Relaxed structures: TiSn3S5Se3

One point defect at a time was put into TiSn3S5Se3: S vacancy (site 3 of 5); Se vacancy (site 2 of 3); Sn vacancy (site 1 of 3). The perfect cell has 24 atoms. Its lattice was held, and the atoms relaxed.

A neutral S vacancy (site 3 of 5) in TiSn3S5Se3 (P1), 24-atom cell, relaxed in r2SCAN+D3(BJ):
23
Lattice="0 7.3184 -0.0001 1.5719 3.6593 -6.2025 -12.4062 -1.8295 0.0514" pbc="T T T"
Se -10.854 1.789 -6.053
Se -10.825 5.429 -6.034
Sn -6.072 7.486 -5.909
Ti -0.273 5.525 -5.579
Ti -0.245 9.204 -5.581
S -1.716 3.628 -4.932
S -1.726 7.295 -4.929
Se -4.92 2.186 -4.808
Se -5.013 5.531 -4.619
S -8.159 7.347 -4.326
S -8.314 3.513 -4.08
S 0.693 5.432 -3.261
S 0.721 9.103 -3.254
Sn -6.777 1.852 -3.061
Sn -7.089 5.476 -2.932
Sn -0.844 3.602 -2.395
Sn -0.861 7.265 -2.428
S -2.545 1.784 -1.718
S -2.542 5.433 -1.703
Se -5.807 0.03 -1.53
Se -5.686 3.669 -1.483
S -9.044 5.184 -1.246
Sn -8.286 0.183 -0.044

A neutral S vacancy (site 3 of 5) in TiSn3S5Se3 (P1), 24-atom cell, relaxed in rVV10:
23
Lattice="0.0006 7.4567 0.0002 1.617 3.7283 -6.3527 -12.2534 -1.8651 0.1808" pbc="T T T"
Se -10.631 1.815 -6.043
Se -10.571 5.513 -5.966
Sn -5.921 7.649 -5.977
Ti -0.293 5.558 -5.719
Ti -0.241 9.359 -5.714
S -1.68 3.687 -5.084
S -1.68 7.426 -5.045
Se -4.76 2.259 -4.848
Se -4.861 5.636 -4.662
S -8.063 7.506 -4.358
S -8.243 3.592 -4.08
S 0.762 5.509 -3.388
S 0.809 9.282 -3.375
Sn -6.649 1.908 -3.057
Sn -6.981 5.602 -2.93
Sn -0.782 7.397 -2.469
Sn -0.71 3.664 -2.345
S -2.52 1.838 -1.724
S -2.516 5.509 -1.699
Se -5.693 0.05 -1.468
Se -5.535 3.765 -1.441
S -8.988 5.27 -1.215
Sn -8.265 0.181 0.036

A neutral Se vacancy (site 2 of 3) in TiSn3S5Se3 (P1), 24-atom cell, relaxed in r2SCAN+D3(BJ):
23
Lattice="0 7.3184 -0.0001 1.5719 3.6593 -6.2025 -12.4062 -1.8295 0.0514" pbc="T T T"
Se 1.516 3.672 -6.143
Se 1.526 7.33 -6.104
Sn -6.245 3.643 -6.044
Sn -6.507 7.309 -5.928
Ti -0.29 5.404 -5.61
Ti -0.31 9.075 -5.609
S -1.769 7.305 -4.967
S -1.759 3.652 -4.946
Se -4.855 9.001 -4.835
Se -4.971 5.475 -4.62
S -8.169 3.708 -4.328
S -8.218 7.6 -4.158
S 0.677 5.494 -3.296
S 0.676 9.143 -3.293
Sn -7.215 5.614 -3.065
Sn -6.64 2.016 -2.729
Sn -0.907 7.324 -2.464
Sn -0.861 3.662 -2.426
S -2.591 1.844 -1.743
S -2.571 5.469 -1.739
Se -5.695 7.028 -1.493
S -9.026 5.454 -1.265
S -8.967 1.851 -1.181

A neutral Se vacancy (site 2 of 3) in TiSn3S5Se3 (P1), 24-atom cell, relaxed in rVV10:
23
Lattice="0.0006 7.4567 0.0002 1.617 3.7283 -6.3527 -12.2534 -1.8651 0.1808" pbc="T T T"
Se 1.588 3.76 -6.26
Sn -6.118 3.722 -6.088
Se -10.647 5.61 -6.016
Sn -6.389 7.454 -5.98
Ti -0.312 5.522 -5.771
Ti -0.314 9.274 -5.764
S -1.725 3.724 -5.078
S -1.731 7.449 -5.093
Se -4.666 9.167 -4.882
Se -4.812 5.586 -4.626
S -8.07 3.761 -4.313
S -8.128 7.739 -4.17
S 0.762 5.593 -3.442
S 0.763 9.317 -3.434
Sn -7.126 5.721 -3.037
Sn -6.49 2.011 -2.719
Sn -0.81 7.458 -2.498
Sn -0.733 3.729 -2.428
S -2.572 1.891 -1.756
S -2.542 5.554 -1.745
Se -5.545 7.115 -1.409
S -8.98 5.566 -1.197
S -8.88 1.897 -1.13

A neutral Sn vacancy (site 1 of 3) in TiSn3S5Se3 (P1), 24-atom cell, relaxed in r2SCAN+D3(BJ):
23
Lattice="0 7.3184 -0.0001 1.5719 3.6593 -6.2025 -12.4062 -1.8295 0.0514" pbc="T T T"
Sn -6.476 3.63 -6.088
Se 1.535 7.385 -6.136
Se -10.843 1.86 -6.01
Ti -0.239 5.669 -5.606
Ti -0.315 9.258 -5.604
S -1.731 7.38 -4.961
S -1.737 3.721 -4.931
Se -4.889 5.67 -4.821
S -8.246 4.056 -4.422
S -7.544 7.928 -4.135
Se -5.632 1.646 -3.66
S 0.719 5.523 -3.294
S 0.723 9.167 -3.292
Sn -6.918 5.593 -3.044
Sn -0.856 3.678 -2.469
Sn -0.787 7.343 -2.376
Se -5.706 3.364 -1.951
S -2.515 1.826 -1.751
S -2.528 5.542 -1.76
S -9.068 1.601 -1.451
S -9.029 5.353 -1.297
Se -5.75 6.542 -0.901
Sn -7.95 3.361 -0.312

A neutral Sn vacancy (site 1 of 3) in TiSn3S5Se3 (P1), 24-atom cell, relaxed in rVV10:
23
Lattice="0.0006 7.4567 0.0002 1.617 3.7283 -6.3527 -12.2534 -1.8651 0.1808" pbc="T T T"
Se 1.586 7.526 -6.254
Se -10.59 1.888 -5.889
Ti -0.28 5.758 -5.716
Ti -0.339 9.329 -5.731
S -1.753 7.509 -5.184
S -1.708 3.787 -5.026
Se -4.734 5.767 -4.882
S -8.105 3.981 -4.494
S -7.314 8.204 -4.134
Se -5.321 1.515 -3.368
S 0.778 5.662 -3.438
S 0.782 9.311 -3.429
Sn -6.843 5.694 -3.134
Sn -0.803 3.757 -2.515
Sn -0.614 7.486 -2.255
Se -5.534 3.5 -1.883
S -2.503 5.717 -1.75
S -2.476 1.813 -1.743
S -9.008 1.774 -1.459
S -9.037 5.479 -1.366
Se -5.689 6.554 -0.784
Sn -7.805 3.535 -0.243
Sn -8.064 0.022 0.02
